Relaxed structures: MnSbS2Cl

In MnSbS2Cl, one S atom in 16 (5-fold site) was replaced by P, Se or Te. All runs used one cell of 40 atoms, in which the atoms and the lattice relaxed.

MnSbS2Cl (Pnma), spin-polarized, not the ground state, relaxed in revPBE0:
{"group": "Pnma", "cell": {"a": 9.882, "b": 3.821, "c": 12.792}, "sites": [["Cl", "4c", 0.0483, 0.25, 0.1218], ["Mn", "4c", 0.0071, 0.25, 0.7602], ["S", "4c", 0.0505, 0.75, 0.6134], ["S", "4c", 0.2357, 0.75, 0.3234], ["Sb", "4c", 0.1816, 0.25, 0.4525]]}

P substituting for S (5-fold site) in MnSbS2Cl (Pnma), 1 in 16, spin-polarized, not the ground state, relaxed in r2SCAN:
40
Lattice="0 -7.6161 0 9.4967 0 0.001 0.0014 3.8081 12.3512" pbc="T T T"
Sb 2.99 -6.664 0.415
Sb 2.917 -2.856 0.503
P 5.316 -6.664 1.4
Cl 8.95 -6.664 1.434
S 5.243 -2.856 1.39
Cl 8.97 -2.856 1.435
S 2.47 -4.766 2.19
S 2.47 -0.946 2.19
Mn 0.04 -4.761 2.935
Mn 0.04 -0.951 2.935
Mn 4.783 -4.795 3.198
Mn 4.783 -0.917 3.198
S 7.207 -4.76 3.977
S 7.207 -0.952 3.977
Cl 4.246 -2.856 4.682
Cl 4.201 0.952 4.75
S 0.505 -2.856 4.756
S 0.507 0.952 4.756
Sb 7.707 -2.856 5.685
Sb 7.713 0.952 5.691
Sb 1.811 -4.763 6.685
Sb 1.811 -0.949 6.685
Cl 5.285 -4.755 7.584
S 9.004 -4.761 7.59
Cl 5.285 -0.957 7.584
S 9.004 -0.951 7.59
S 2.297 -2.856 8.382
S 2.301 0.952 8.396
Mn 4.753 -2.856 9.115
Mn 4.763 0.952 9.097
Mn 9.391 0.952 9.434
Mn 9.466 -2.856 9.457
S 7.041 -2.856 10.211
S 6.988 0.952 10.151
S 4.231 -0.951 10.919
Cl 0.533 -0.934 10.922
Cl 0.533 2.838 10.922
S 4.231 2.855 10.919
Sb 6.482 -1.004 11.952
Sb 6.482 2.908 11.952

P substituting for S (5-fold site) in MnSbS2Cl (Pnma), 1 in 16, spin-polarized, not the ground state, relaxed in PBEsol:
40
Lattice="0 -7.5234 0 9.1977 0 0.0093 0.0122 3.7617 12.0654" pbc="T T T"
Sb 2.857 -6.583 0.374
Sb 2.784 -2.821 0.413
P 5.167 -6.583 1.396
Cl 8.645 -6.583 1.397
S 5.095 -2.821 1.387
Cl 8.671 -2.821 1.4
S 2.365 -4.705 2.17
S 2.365 -0.937 2.17
Mn 0.024 -4.702 2.892
Mn 0.024 -0.941 2.892
Mn 4.625 -4.739 3.114
Mn 4.625 -0.904 3.114
S 6.96 -4.704 3.881
S 6.96 -0.938 3.881
S 0.507 -2.821 4.641
Cl 4.091 -2.821 4.619
S 0.508 0.94 4.639
Cl 4.044 0.94 4.677
Sb 7.399 -2.821 5.638
Sb 7.413 0.94 5.662
Sb 1.824 -4.705 6.443
Sb 1.824 -0.937 6.443
Cl 5.122 -4.696 7.384
S 8.711 -4.705 7.427
Cl 5.122 -0.947 7.384
S 8.711 -0.937 7.427
S 2.248 -2.821 8.198
S 2.248 0.94 8.213
Mn 4.612 -2.821 8.934
Mn 4.621 0.94 8.914
Mn 9.191 -2.821 9.221
Mn 9.129 0.94 9.195
S 6.851 -2.821 9.939
S 6.815 0.94 9.86
Cl 0.545 -0.918 10.681
S 4.103 -0.923 10.658
Cl 0.545 2.799 10.681
S 4.103 2.804 10.658
Sb 6.37 -0.987 11.738
Sb 6.37 2.867 11.738

P substituting for S (5-fold site) in MnSbS2Cl (Pnma), 1 in 16, spin-polarized, not the ground state, relaxed in HSE06:
40
Lattice="0 -7.6108 0 9.5943 0 -0.0001 0 3.8054 12.4952" pbc="T T T"
Sb 3.044 -6.659 0.405
Sb 2.952 -2.854 0.541
P 5.384 -6.659 1.355
S 5.28 -2.854 1.385
Cl 9.045 -6.659 1.474
Cl 9.106 -2.854 1.471
S 2.531 -4.775 2.175
S 2.531 -0.933 2.175
Mn 0.061 -4.762 2.977
Mn 0.061 -0.946 2.977
Mn 4.842 -4.77 3.259
Mn 4.842 -0.938 3.259
S 7.302 -4.753 4.044
S 7.302 -0.955 4.044
Cl 4.287 -2.854 4.742
S 0.509 -2.854 4.83
S 0.505 0.951 4.828
Cl 4.267 0.951 4.773
Sb 7.822 -2.854 5.726
Sb 7.814 0.951 5.715
Sb 1.801 -4.76 6.793
Sb 1.801 -0.948 6.793
Cl 5.341 -4.75 7.701
S 9.103 -4.754 7.663
Cl 5.341 -0.958 7.701
S 9.103 -0.954 7.663
S 2.307 -2.854 8.458
S 2.303 0.951 8.47
Mn 4.797 -2.854 9.218
Mn 4.8 0.951 9.202
Mn 9.474 0.951 9.536
Mn 9.55 -2.854 9.554
S 7.039 0.951 10.31
S 7.089 -2.854 10.382
Cl 0.528 -0.938 11.02
Cl 0.528 2.841 11.02
S 4.262 -0.952 11.052
S 4.262 2.855 11.052
Sb 6.485 -1.007 12.078
Sb 6.485 2.909 12.078

P substituting for S (5-fold site) in MnSbS2Cl (Pnma), 1 in 16, spin-polarized, not the ground state, relaxed in revPBE0:
40
Lattice="0 -7.6386 0 9.8103 0 0.0043 0.0057 3.8193 12.794" pbc="T T T"
Sb 3.151 -6.684 0.47
Sb 3.056 -2.864 0.633
P 5.527 -6.684 1.338
S 5.409 -2.864 1.4
Cl 9.349 -6.684 1.571
Cl 9.434 -2.864 1.56
S 2.659 -4.798 2.247
S 2.659 -0.931 2.247
Mn 0.134 -4.781 3.077
Mn 0.134 -0.948 3.077
Mn 5.022 -4.781 3.307
Mn 5.022 -0.948 3.307
S 7.532 -4.77 4.115
S 7.532 -0.959 4.115
Cl 4.486 -2.864 4.801
Cl 4.475 0.955 4.812
S 0.538 -2.864 4.955
S 0.534 0.955 4.954
Sb 8.052 -2.864 5.786
Sb 8.043 0.955 5.773
Sb 1.793 -4.779 7.043
Sb 1.793 -0.95 7.043
S 9.296 -4.771 7.848
S 9.296 -0.958 7.848
Cl 5.375 -4.767 7.945
Cl 5.375 -0.962 7.945
S 2.303 -2.864 8.694
S 2.297 0.955 8.705
Mn 4.847 -2.864 9.467
Mn 4.856 0.955 9.454
Mn 9.706 -2.864 9.764
Mn 9.619 0.955 9.752
S 7.138 0.955 10.547
S 7.185 -2.864 10.625
Cl 0.448 -0.945 11.236
Cl 0.448 2.855 11.236
S 4.332 -0.959 11.329
S 4.332 2.869 11.329
Sb 6.566 -1.017 12.307
Sb 6.566 2.927 12.307

Se substituting for S (5-fold site) in MnSbS2Cl (Pnma), 1 in 16, spin-polarized, not the ground state, relaxed in r2SCAN:
40
Lattice="0 -7.6424 0 9.5589 0 0.0024 0.0031 3.8212 12.4087" pbc="T T T"
Sb 2.941 -6.687 0.491
Sb 3.002 -2.866 0.492
Se 5.367 -6.687 1.436
Cl 9.002 -6.687 1.447
S 5.274 -2.866 1.452
Cl 8.993 -2.866 1.454
S 2.456 -4.78 2.189
S 2.456 -0.951 2.189
Mn 0.001 -4.773 2.952
Mn 0.001 -0.958 2.952
Mn 4.773 -4.737 3.31
Mn 4.773 -0.995 3.31
S 7.232 -4.77 4.044
S 7.232 -0.961 4.044
S 0.493 -2.866 4.781
Cl 4.182 -2.866 4.81
S 0.481 0.955 4.78
Cl 4.201 0.955 4.772
Sb 7.772 -2.866 5.745
Sb 7.752 0.955 5.729
Sb 1.801 -4.778 6.69
Sb 1.801 -0.954 6.69
Cl 5.331 -4.768 7.628
S 9.074 -4.774 7.633
Cl 5.331 -0.963 7.628
S 9.074 -0.958 7.633
S 2.321 -2.866 8.385
S 2.318 0.955 8.385
Mn 4.765 -2.866 9.141
Mn 4.766 0.955 9.132
Mn 0.003 -2.866 9.464
Mn 9.556 0.955 9.464
S 7.108 0.955 10.145
S 7.108 -2.866 10.2
Cl 0.562 -0.954 10.969
S 4.301 -0.943 10.967
Cl 0.562 2.864 10.969
S 4.301 2.854 10.967
Sb 6.607 -0.943 11.873
Sb 6.607 2.854 11.873

Se substituting for S (5-fold site) in MnSbS2Cl (Pnma), 1 in 16, spin-polarized, not the ground state, relaxed in PBEsol:
40
Lattice="0 -7.5556 0 9.2663 0 0.0004 0.0006 3.7778 12.1158" pbc="T T T"
Sb 2.798 -6.611 0.392
Sb 2.855 -2.833 0.397
Se 5.215 -6.611 1.421
Cl 8.707 -6.611 1.384
S 5.136 -2.833 1.415
Cl 8.69 -2.833 1.392
S 2.356 -4.724 2.143
S 2.356 -0.943 2.143
Mn 9.25 -4.718 2.901
Mn 9.25 -0.948 2.901
Mn 4.603 -4.676 3.217
Mn 4.603 -0.991 3.217
S 6.982 -4.717 3.936
S 6.982 -0.949 3.936
S 0.492 -2.833 4.659
Cl 4.03 -2.833 4.726
S 0.482 0.944 4.66
Cl 4.042 0.944 4.685
Sb 7.474 -2.833 5.685
Sb 7.455 0.944 5.674
Sb 1.799 -4.724 6.448
Sb 1.799 -0.942 6.448
Cl 5.194 -4.714 7.426
Cl 5.194 -0.952 7.426
S 8.775 -4.721 7.458
S 8.775 -0.946 7.458
S 2.274 -2.833 8.192
S 2.272 0.944 8.19
Mn 4.635 -2.833 8.947
Mn 4.632 0.944 8.938
Mn 0.018 -2.833 9.22
Mn 0.017 0.944 9.217
S 6.914 0.944 9.895
S 6.914 -2.833 9.953
Cl 0.57 -0.941 10.733
S 4.15 -0.935 10.704
Cl 0.57 2.83 10.733
S 4.15 2.823 10.704
Sb 6.464 -0.927 11.674
Sb 6.464 2.816 11.674

Se substituting for S (5-fold site) in MnSbS2Cl (Pnma), 1 in 16, spin-polarized, not the ground state, relaxed in HSE06:
40
Lattice="0 -7.6379 0 9.6532 0 0.0046 0.006 3.819 12.5414" pbc="T T T"
Sb 2.998 -6.683 0.529
Sb 3.059 -2.864 0.53
Se 5.418 -6.683 1.431
S 5.324 -2.864 1.449
Cl 9.119 -6.683 1.496
Cl 9.113 -2.864 1.502
S 2.509 -4.778 2.198
S 2.509 -0.951 2.198
Mn 0.021 -4.771 2.996
Mn 0.021 -0.957 2.996
Mn 4.842 -4.736 3.336
Mn 4.842 -0.992 3.336
S 7.33 -4.768 4.106
S 7.33 -0.961 4.106
Cl 4.248 -2.864 4.835
Cl 4.27 0.955 4.796
S 0.494 -2.864 4.853
S 0.483 0.955 4.852
Sb 7.875 -2.864 5.777
Sb 7.856 0.955 5.762
Sb 1.798 -4.775 6.793
Sb 1.798 -0.954 6.793
Cl 5.353 -4.766 7.739
S 9.171 -4.771 7.696
Cl 5.353 -0.962 7.739
S 9.171 -0.957 7.696
S 2.319 -2.864 8.459
S 2.316 0.955 8.46
Mn 4.795 0.955 9.241
Mn 4.793 -2.864 9.252
Mn 9.638 -2.864 9.558
Mn 9.63 0.955 9.556
S 7.153 -2.864 10.324
S 7.153 0.955 10.269
Cl 0.538 -0.954 11.057
S 4.352 -0.943 11.106
Cl 0.538 2.863 11.057
S 4.352 2.852 11.106
Sb 6.651 -0.943 11.969
Sb 6.651 2.852 11.969

Se substituting for S (5-fold site) in MnSbS2Cl (Pnma), 1 in 16, spin-polarized, not the ground state, relaxed in revPBE0:
40
Lattice="0 -7.6581 0 9.8923 0 0.0091 0.0118 3.829 12.8778" pbc="T T T"
Sb 3.128 -6.701 0.633
Sb 3.189 -2.872 0.642
Se 5.573 -6.701 1.449
S 5.47 -2.872 1.492
Cl 9.453 -6.701 1.605
Cl 9.455 -2.872 1.61
S 2.64 -4.793 2.293
S 2.64 -0.95 2.293
Mn 0.09 -4.785 3.111
Mn 0.09 -0.959 3.111
Mn 5.034 -4.749 3.397
Mn 5.034 -0.995 3.397
S 7.581 -4.78 4.191
S 7.581 -0.963 4.191
Cl 4.462 -2.872 4.909
Cl 4.491 0.957 4.864
S 0.524 -2.872 4.993
S 0.511 0.957 4.991
Sb 8.107 0.957 5.834
Sb 8.127 -2.872 5.85
Sb 1.797 -4.788 7.064
Sb 1.797 -0.956 7.064
S 9.39 -4.783 7.895
S 9.39 -0.961 7.895
Cl 5.374 -4.778 8.008
Cl 5.374 -0.966 8.008
S 2.313 -2.872 8.719
S 2.308 0.957 8.72
Mn 4.846 -2.872 9.532
Mn 4.852 0.957 9.523
Mn 9.813 -2.872 9.784
Mn 9.798 0.957 9.783
S 7.267 0.957 10.512
S 7.268 -2.872 10.568
Cl 0.44 -0.957 11.29
Cl 0.44 2.871 11.29
S 4.453 -0.946 11.413
S 4.453 2.86 11.413
Sb 6.767 -0.948 12.201
Sb 6.767 2.862 12.201

Te substituting for S (5-fold site) in MnSbS2Cl (Pnma), 1 in 16, spin-polarized, not the ground state, relaxed in r2SCAN:
40
Lattice="0 -7.6592 0 9.5889 0 0.008 0.0107 3.8296 12.5315" pbc="T T T"
Sb 2.898 -6.702 0.539
Sb 3.05 -2.872 0.538
Te 5.536 -6.702 1.47
Cl 9.063 -6.702 1.507
S 5.293 -2.872 1.522
Cl 9.019 -2.872 1.522
S 2.457 -4.791 2.231
S 2.457 -0.953 2.231
Mn 9.578 -4.774 3.027
Mn 9.578 -0.971 3.027
Mn 4.776 -4.695 3.409
Mn 4.776 -1.05 3.409
S 7.251 -4.771 4.143
S 7.251 -0.973 4.143
S 0.5 -2.872 4.845
S 0.474 0.957 4.844
Cl 4.194 0.957 4.817
Cl 4.155 -2.872 4.913
Sb 7.822 -2.872 5.847
Sb 7.78 0.957 5.812
Sb 1.808 -4.79 6.757
Sb 1.808 -0.954 6.757
Cl 5.315 -4.764 7.693
S 9.116 -4.78 7.707
Cl 5.315 -0.981 7.693
S 9.116 -0.964 7.707
S 2.325 -2.872 8.453
S 2.319 0.957 8.45
Mn 4.758 -2.872 9.228
Mn 4.763 0.957 9.2
Mn 0.029 -2.872 9.543
Mn 0.01 0.957 9.531
S 7.143 0.957 10.086
S 7.145 -2.872 10.248
S 4.336 -0.927 11.047
S 4.336 2.841 11.047
Cl 0.552 -0.951 11.054
Cl 0.552 2.866 11.054
Sb 6.669 -0.921 11.87
Sb 6.669 2.835 11.87

Te substituting for S (5-fold site) in MnSbS2Cl (Pnma), 1 in 16, spin-polarized, not the ground state, relaxed in PBEsol:
40
Lattice="0 -7.5765 0 9.2851 0 0.0075 0.0099 3.7883 12.217" pbc="T T T"
Sb 2.761 -6.629 0.431
Sb 2.902 -2.841 0.428
Cl 8.77 -6.629 1.435
Te 5.369 -6.629 1.468
S 5.162 -2.841 1.456
Cl 8.706 -2.841 1.452
S 2.361 -4.733 2.177
S 2.361 -0.95 2.177
Mn 9.262 -4.721 2.963
Mn 9.262 -0.961 2.963
Mn 4.595 -4.629 3.306
Mn 4.595 -1.053 3.306
S 6.991 -4.721 4.02
S 6.991 -0.961 4.02
S 0.498 -2.841 4.712
S 0.473 0.947 4.715
Cl 4.028 0.947 4.722
Cl 4.008 -2.841 4.822
Sb 7.47 0.947 5.747
Sb 7.51 -2.841 5.772
Sb 1.8 -4.74 6.501
Sb 1.8 -0.943 6.501
Cl 5.178 -4.712 7.485
S 8.802 -4.732 7.521
Cl 5.178 -0.97 7.485
S 8.802 -0.95 7.521
S 2.274 -2.841 8.247
S 2.271 0.947 8.24
Mn 4.626 -2.841 9.024
Mn 4.619 0.947 8.999
Mn 0.039 -2.841 9.286
Mn 0.035 0.947 9.274
S 6.937 0.947 9.826
S 6.941 -2.841 9.995
Cl 0.56 -0.937 10.803
S 4.176 -0.922 10.78
Cl 0.56 2.831 10.803
S 4.176 2.817 10.78
Sb 6.526 -0.896 11.663
Sb 6.526 2.79 11.663

Te substituting for S (5-fold site) in MnSbS2Cl (Pnma), 1 in 16, spin-polarized, not the ground state, relaxed in HSE06:
40
Lattice="0 -7.6541 0 9.6858 0 0.0128 0.0169 3.8271 12.6686" pbc="T T T"
Sb 2.96 -6.697 0.583
Sb 3.115 -2.87 0.583
Te 5.597 -6.697 1.465
S 5.352 -2.87 1.526
Cl 9.178 -6.697 1.563
Cl 9.148 -2.87 1.577
S 2.516 -4.789 2.245
S 2.516 -0.952 2.245
Mn 0.014 -4.773 3.065
Mn 0.014 -0.967 3.065
Mn 4.849 -4.695 3.439
Mn 4.849 -1.045 3.439
S 7.355 -4.769 4.206
S 7.355 -0.971 4.206
Cl 4.264 0.957 4.842
S 0.505 -2.87 4.92
Cl 4.22 -2.87 4.943
S 0.479 0.957 4.916
Sb 7.89 0.957 5.848
Sb 7.929 -2.87 5.879
Sb 1.808 -4.786 6.863
Sb 1.808 -0.954 6.863
Cl 5.332 -4.761 7.811
S 9.216 -4.778 7.772
Cl 5.332 -0.979 7.811
S 9.216 -0.963 7.772
S 2.322 -2.87 8.531
S 2.316 0.957 8.53
Mn 4.785 -2.87 9.347
Mn 4.792 0.957 9.316
Mn 9.693 -2.87 9.641
Mn 9.673 0.957 9.633
S 7.19 0.957 10.213
S 7.193 -2.87 10.369
Cl 0.519 -0.953 11.141
Cl 0.519 2.867 11.141
S 4.395 -0.928 11.195
S 4.395 2.841 11.195
Sb 6.723 -0.921 11.968
Sb 6.723 2.835 11.968

Te substituting for S (5-fold site) in MnSbS2Cl (Pnma), 1 in 16, spin-polarized, not the ground state, relaxed in revPBE0:
40
Lattice="0 -7.6664 0 9.9595 0 0.0228 0.0299 3.8332 13.0671" pbc="T T T"
Sb 3.134 -6.708 0.708
Sb 3.263 -2.875 0.749
Te 5.804 -6.708 1.477
S 5.523 -2.875 1.607
Cl 9.564 -6.708 1.707
Cl 9.569 -2.875 1.715
S 2.682 -4.808 2.374
S 2.682 -0.942 2.374
Mn 0.103 -4.786 3.209
Mn 0.103 -0.964 3.209
Mn 5.088 -4.704 3.523
Mn 5.088 -1.046 3.523
S 7.656 -4.776 4.31
S 7.656 -0.974 4.31
Cl 4.54 0.958 4.93
Cl 4.476 -2.875 5.047
S 0.552 -2.875 5.089
S 0.524 0.958 5.083
Sb 8.187 0.958 5.94
Sb 8.228 -2.875 5.974
Sb 1.814 -4.794 7.186
Sb 1.814 -0.956 7.186
S 9.467 -4.785 8.003
S 9.467 -0.965 8.003
Cl 5.33 -4.771 8.125
Cl 5.33 -0.979 8.125
S 2.306 -2.875 8.846
S 2.297 0.958 8.848
Mn 4.846 0.958 9.649
Mn 4.833 -2.875 9.678
Mn 9.882 -2.875 9.904
Mn 9.846 0.958 9.896
S 7.309 0.958 10.48
S 7.318 -2.875 10.637
Cl 0.386 -0.956 11.409
Cl 0.386 2.872 11.409
S 4.511 -0.934 11.551
S 4.511 2.85 11.551
Sb 6.855 -0.929 12.228
Sb 6.855 2.845 12.228
